Relaxed structures: YScNb2Ge2

In YScNb2Ge2, every Sc atom was replaced by Ti, Zr or Hf. Each began in the structure of YScNb2Ge2, and the atoms and the lattice relaxed within its symmetry.

YScNb2Ge2 (P4mm), relaxed in optB86b-vdW (VASP):
{"group": "P4mm", "cell": {"a": 3.952, "c": 7.612}, "sites": [["Ge", "1a", 0, 0, 0.3829], ["Ge", "1b", 0.5, 0.5, 0.8951], ["Nb", "2c", 0, 0.5, 0.6383], ["Sc", "1b", 0.5, 0.5, 0.2954], ["Y", "1a", 0, 0, 0.9992]]}

YScNb2Ge2 (P4mm), relaxed in BEEF-vdW (VASP):
{"group": "P4mm", "cell": {"a": 3.987, "c": 7.658}, "sites": [["Ge", "1a", 0, 0, 0.3831], ["Ge", "1b", 0.5, 0.5, 0.8947], ["Nb", "2c", 0, 0.5, 0.6382], ["Sc", "1b", 0.5, 0.5, 0.2968], ["Y", "1a", 0, 0, 0.9981]]}

YScNb2Ge2 (P4mm), relaxed in SCAN (VASP):
{"group": "P4mm", "cell": {"a": 3.975, "c": 7.64}, "sites": [["Ge", "1a", 0, 0, 0.3844], ["Ge", "1b", 0.5, 0.5, 0.8928], ["Nb", "2c", 0, 0.5, 0.6383], ["Sc", "1b", 0.5, 0.5, 0.2962], ["Y", "1a", 0, 0, 0.9991]]}

YScNb2Ge2 (P4mm), relaxed in HSE06 (our DFT code):
{"group": "P4mm", "cell": {"a": 3.981, "c": 7.603}, "sites": [["Ge", "1a", 0, 0, 0.3857], ["Ge", "1b", 0.5, 0.5, 0.891], ["Nb", "2c", 0, 0.5, 0.638], ["Sc", "1b", 0.5, 0.5, 0.2995], ["Y", "1a", 0, 0, 0.9969]]}

YScNb2Ge2 (P4mm), relaxed in HSEsol (our DFT code):
{"group": "P4mm", "cell": {"a": 3.947, "c": 7.553}, "sites": [["Ge", "1a", 0, 0, 0.3855], ["Ge", "1b", 0.5, 0.5, 0.8914], ["Nb", "2c", 0, 0.5, 0.6381], ["Sc", "1b", 0.5, 0.5, 0.2986], ["Y", "1a", 0, 0, 0.9975]]}

YTiNb2Ge2 (P4mm), relaxed in PBEsol (our DFT code):
{"group": "P4mm", "cell": {"a": 3.853, "c": 7.539}, "sites": [["Ge", "1a", 0, 0, 0.3772], ["Ge", "1b", 0.5, 0.5, 0.8959], ["Nb", "2c", 0, 0.5, 0.635], ["Ti", "1b", 0.5, 0.5, 0.2986], ["Y", "1a", 0, 0, 0.0077]]}

YTiNb2Ge2 (P4mm), relaxed in optB86b-vdW (VASP):
{"group": "P4mm", "cell": {"a": 3.874, "c": 7.566}, "sites": [["Ge", "1a", 0, 0, 0.3766], ["Ge", "1b", 0.5, 0.5, 0.8967], ["Nb", "2c", 0, 0.5, 0.635], ["Ti", "1b", 0.5, 0.5, 0.2987], ["Y", "1a", 0, 0, 0.0073]]}

YTiNb2Ge2 (P4mm), relaxed in BEEF-vdW (VASP):
{"group": "P4mm", "cell": {"a": 3.907, "c": 7.613}, "sites": [["Ge", "1a", 0, 0, 0.377], ["Ge", "1b", 0.5, 0.5, 0.896], ["Nb", "2c", 0, 0.5, 0.6349], ["Ti", "1b", 0.5, 0.5, 0.2998], ["Y", "1a", 0, 0, 0.0067]]}

YTiNb2Ge2 (P4mm), relaxed in SCAN (VASP):
{"group": "P4mm", "cell": {"a": 3.888, "c": 7.604}, "sites": [["Ge", "1a", 0, 0, 0.377], ["Ge", "1b", 0.5, 0.5, 0.8941], ["Nb", "2c", 0, 0.5, 0.6342], ["Ti", "1b", 0.5, 0.5, 0.3011], ["Y", "1a", 0, 0, 0.0086]]}

YTiNb2Ge2 (P4mm), relaxed in HSE06 (our DFT code):
{"group": "P4mm", "cell": {"a": 3.88, "c": 7.585}, "sites": [["Ge", "1a", 0, 0, 0.3782], ["Ge", "1b", 0.5, 0.5, 0.8916], ["Nb", "2c", 0, 0.5, 0.6339], ["Ti", "1b", 0.5, 0.5, 0.3031], ["Y", "1a", 0, 0, 0.0085]]}

YTiNb2Ge2 (P4mm), relaxed in HSEsol (our DFT code):
{"group": "P4mm", "cell": {"a": 3.847, "c": 7.532}, "sites": [["Ge", "1a", 0, 0, 0.3779], ["Ge", "1b", 0.5, 0.5, 0.8926], ["Nb", "2c", 0, 0.5, 0.6341], ["Ti", "1b", 0.5, 0.5, 0.3018], ["Y", "1a", 0, 0, 0.0087]]}

YZrNb2Ge2 (P4mm), relaxed in PBEsol (our DFT code):
{"group": "P4mm", "cell": {"a": 3.897, "c": 7.635}, "sites": [["Ge", "1a", 0, 0, 0.3822], ["Ge", "1b", 0.5, 0.5, 0.8934], ["Nb", "2c", 0, 0.5, 0.6375], ["Y", "1a", 0, 0, 0.0058], ["Zr", "1b", 0.5, 0.5, 0.2928]]}

YZrNb2Ge2 (P4mm), relaxed in optB86b-vdW (VASP):
{"group": "P4mm", "cell": {"a": 3.918, "c": 7.661}, "sites": [["Ge", "1a", 0, 0, 0.3816], ["Ge", "1b", 0.5, 0.5, 0.8941], ["Nb", "2c", 0, 0.5, 0.6375], ["Y", "1a", 0, 0, 0.0056], ["Zr", "1b", 0.5, 0.5, 0.2929]]}

YZrNb2Ge2 (P4mm), relaxed in BEEF-vdW (VASP):
{"group": "P4mm", "cell": {"a": 3.948, "c": 7.709}, "sites": [["Ge", "1a", 0, 0, 0.3821], ["Ge", "1b", 0.5, 0.5, 0.8937], ["Nb", "2c", 0, 0.5, 0.6375], ["Y", "1a", 0, 0, 0.0051], ["Zr", "1b", 0.5, 0.5, 0.2934]]}

YZrNb2Ge2 (P4mm), relaxed in SCAN (VASP):
{"group": "P4mm", "cell": {"a": 3.935, "c": 7.698}, "sites": [["Ge", "1a", 0, 0, 0.382], ["Ge", "1b", 0.5, 0.5, 0.8924], ["Nb", "2c", 0, 0.5, 0.6374], ["Y", "1a", 0, 0, 0.0058], ["Zr", "1b", 0.5, 0.5, 0.2942]]}

YZrNb2Ge2 (P4mm), relaxed in HSE06 (our DFT code):
{"group": "P4mm", "cell": {"a": 3.927, "c": 7.679}, "sites": [["Ge", "1a", 0, 0, 0.384], ["Ge", "1b", 0.5, 0.5, 0.8898], ["Nb", "2c", 0, 0.5, 0.6371], ["Y", "1a", 0, 0, 0.0061], ["Zr", "1b", 0.5, 0.5, 0.2952]]}

YZrNb2Ge2 (P4mm), relaxed in HSEsol (our DFT code):
{"group": "P4mm", "cell": {"a": 3.895, "c": 7.627}, "sites": [["Ge", "1a", 0, 0, 0.3837], ["Ge", "1b", 0.5, 0.5, 0.8905], ["Nb", "2c", 0, 0.5, 0.6372], ["Y", "1a", 0, 0, 0.0062], ["Zr", "1b", 0.5, 0.5, 0.2944]]}

YHfNb2Ge2 (P4mm), relaxed in PBEsol (our DFT code):
{"group": "P4mm", "cell": {"a": 3.889, "c": 7.592}, "sites": [["Ge", "1a", 0, 0, 0.381], ["Ge", "1b", 0.5, 0.5, 0.8947], ["Hf", "1b", 0.5, 0.5, 0.2931], ["Nb", "2c", 0, 0.5, 0.6372], ["Y", "1a", 0, 0, 0.0059]]}

YHfNb2Ge2 (P4mm), relaxed in optB86b-vdW (VASP):
{"group": "P4mm", "cell": {"a": 3.908, "c": 7.619}, "sites": [["Ge", "1a", 0, 0, 0.3803], ["Ge", "1b", 0.5, 0.5, 0.8955], ["Hf", "1b", 0.5, 0.5, 0.2933], ["Nb", "2c", 0, 0.5, 0.6372], ["Y", "1a", 0, 0, 0.0058]]}

YHfNb2Ge2 (P4mm), relaxed in BEEF-vdW (VASP):
{"group": "P4mm", "cell": {"a": 3.938, "c": 7.666}, "sites": [["Ge", "1a", 0, 0, 0.3807], ["Ge", "1b", 0.5, 0.5, 0.8951], ["Hf", "1b", 0.5, 0.5, 0.2937], ["Nb", "2c", 0, 0.5, 0.6371], ["Y", "1a", 0, 0, 0.0054]]}

YHfNb2Ge2 (P4mm), relaxed in SCAN (VASP):
{"group": "P4mm", "cell": {"a": 3.916, "c": 7.653}, "sites": [["Ge", "1a", 0, 0, 0.38], ["Ge", "1b", 0.5, 0.5, 0.8939], ["Hf", "1b", 0.5, 0.5, 0.2954], ["Nb", "2c", 0, 0.5, 0.6366], ["Y", "1a", 0, 0, 0.0068]]}

YHfNb2Ge2 (P4mm), relaxed in HSE06 (our DFT code):
{"group": "P4mm", "cell": {"a": 3.919, "c": 7.646}, "sites": [["Ge", "1a", 0, 0, 0.3831], ["Ge", "1b", 0.5, 0.5, 0.8911], ["Hf", "1b", 0.5, 0.5, 0.2949], ["Nb", "2c", 0, 0.5, 0.6369], ["Y", "1a", 0, 0, 0.0061]]}

YHfNb2Ge2 (P4mm), relaxed in HSEsol (our DFT code):
{"group": "P4mm", "cell": {"a": 3.887, "c": 7.594}, "sites": [["Ge", "1a", 0, 0, 0.3828], ["Ge", "1b", 0.5, 0.5, 0.8918], ["Hf", "1b", 0.5, 0.5, 0.2942], ["Nb", "2c", 0, 0.5, 0.637], ["Y", "1a", 0, 0, 0.0063]]}

YTiNb2Ge2 (P4mm), held on the lattice of YScNb2Ge2, relaxed in r2SCAN (our DFT code):
{"group": "P4mm", "cell": {"a": 3.978, "c": 7.644}, "sites": [["Ge", "1a", 0, 0, 0.3792], ["Ge", "1b", 0.5, 0.5, 0.8904], ["Nb", "2c", 0, 0.5, 0.6335], ["Ti", "1b", 0.5, 0.5, 0.3075], ["Y", "1a", 0, 0, 0.005]]}

YTiNb2Ge2 (P4mm), held on the lattice of YScNb2Ge2, relaxed in PBEsol (our DFT code):
{"group": "P4mm", "cell": {"a": 3.932, "c": 7.592}, "sites": [["Ge", "1a", 0, 0, 0.379], ["Ge", "1b", 0.5, 0.5, 0.8926], ["Nb", "2c", 0, 0.5, 0.6342], ["Ti", "1b", 0.5, 0.5, 0.3035], ["Y", "1a", 0, 0, 0.0056]]}

YTiNb2Ge2 (P4mm), held on the lattice of YScNb2Ge2, relaxed in optB86b-vdW (VASP):
{"group": "P4mm", "cell": {"a": 3.952, "c": 7.612}, "sites": [["Ge", "1a", 0, 0, 0.3782], ["Ge", "1b", 0.5, 0.5, 0.8939], ["Nb", "2c", 0, 0.5, 0.6342], ["Ti", "1b", 0.5, 0.5, 0.3034], ["Y", "1a", 0, 0, 0.0052]]}

YTiNb2Ge2 (P4mm), held on the lattice of YScNb2Ge2, relaxed in BEEF-vdW (VASP):
{"group": "P4mm", "cell": {"a": 3.987, "c": 7.658}, "sites": [["Ge", "1a", 0, 0, 0.3785], ["Ge", "1b", 0.5, 0.5, 0.8933], ["Nb", "2c", 0, 0.5, 0.6341], ["Ti", "1b", 0.5, 0.5, 0.3048], ["Y", "1a", 0, 0, 0.0043]]}

YTiNb2Ge2 (P4mm), held on the lattice of YScNb2Ge2, relaxed in SCAN (VASP):
{"group": "P4mm", "cell": {"a": 3.976, "c": 7.639}, "sites": [["Ge", "1a", 0, 0, 0.3792], ["Ge", "1b", 0.5, 0.5, 0.8915], ["Nb", "2c", 0, 0.5, 0.6335], ["Ti", "1b", 0.5, 0.5, 0.3054], ["Y", "1a", 0, 0, 0.006]]}

YTiNb2Ge2 (P4mm), held on the lattice of YScNb2Ge2, relaxed in HSE06 (our DFT code):
{"group": "P4mm", "cell": {"a": 3.981, "c": 7.603}, "sites": [["Ge", "1a", 0, 0, 0.3802], ["Ge", "1b", 0.5, 0.5, 0.8889], ["Nb", "2c", 0, 0.5, 0.633], ["Ti", "1b", 0.5, 0.5, 0.3089], ["Y", "1a", 0, 0, 0.0053]]}

YTiNb2Ge2 (P4mm), held on the lattice of YScNb2Ge2, relaxed in HSEsol (our DFT code):
{"group": "P4mm", "cell": {"a": 3.947, "c": 7.552}, "sites": [["Ge", "1a", 0, 0, 0.3799], ["Ge", "1b", 0.5, 0.5, 0.8897], ["Nb", "2c", 0, 0.5, 0.6332], ["Ti", "1b", 0.5, 0.5, 0.3075], ["Y", "1a", 0, 0, 0.0056]]}
